CeBiO2Te (P21/m)

This crystal was derived from LaBiO2Se (P21/m) by replacing Se by Te, then replacing La by Ce.

We optimised the atoms and lattice with plane-wave PBEsol in VASP, keeping the symmetry. For comparison we relaxed it with the machine-learned potential MACE-MPA-0 and optPBE-vdW (VASP).

Computing times, on virtual CPUs of a shared Intel Xeon server
Method | k-points | One run
PBEsol (VASP) | 5×8×5 | not given
optPBE-vdW (VASP) | 5×8×5 | not given
r2SCAN (GPAW) | 5×8×5 | 29 min on 8 CPUs
HSE06 (VASP) | 3×5×3 | not given
MACE-MPA-0 | n/a | under 1 s on 1 CPU
One run is the wall time to compute the 10-atom cell from scratch, at fixed geometry with those k-points, plus any analysis of its bands, orbitals and charges, which differs between methods.

Optical values are for the mean permittivity over polarisations, from direct transitions, broadened by 0.1 eV or more, and lack excitons, local fields and phonons. They have a k-mesh of their own (8×12×8), which can leave them a few per cent off. Where d or f shells are partly filled, semilocal DFT can put their empty levels several eV too low, or make an insulator a metal, and the spectrum is then far off. In tests on known crystals, the index and extinction at 193 nm were typically 0.1 off, and at times 0.6. PBEsol: Without U the 4f levels lie too near the Fermi level. optPBE-vdW: Without U the 4f levels lie too near the Fermi level. optPBE-vdW is a nonlocal van der Waals functional whose exchange was fitted to molecular dimers. The spins were started parallel, and another order may lie lower.

Property | PBEsol | MACE-MPA-0 | optPBE-vdW
Formation energy (eV/atom) | −1.868 | −2.000 | −1.986
Spin moment per atom (μB) | 0.17 | n/a | 0.19
Volume per atom (Å³) | 21.94 | 24.07 | 23.35
Reflectance at 589 nm (%) | 34.1 | n/a | n/a
Refractive index at 589 nm | 3.72 | n/a | n/a
Extinction coefficient at 193 nm | 1.69 | n/a | n/a

It has no band gap in PBEsol, and the states at the Fermi level are mainly Ce f.

At 0 K, MACE-MPA-0 finds no imaginary vibration in a supercell of 20 atoms.

The crystal is monoclinic (P21/m). Its primitive cell in extended XYZ format, in Å:
10
Lattice="7.0763 0 0.0052 0 4.072 0 -2.3772 0 7.6126" pbc="T T T"
O 5.537 3.054 4.66
O -0.838 1.018 2.958
O 6.686 3.054 0.913
O -1.987 1.018 6.705
Te 2.117 3.054 5.751
Te 2.582 1.018 1.867
Ce 0.156 3.054 3.129
Ce 4.543 1.018 4.488
Bi -0.862 3.054 7.282
Bi 5.561 1.018 0.336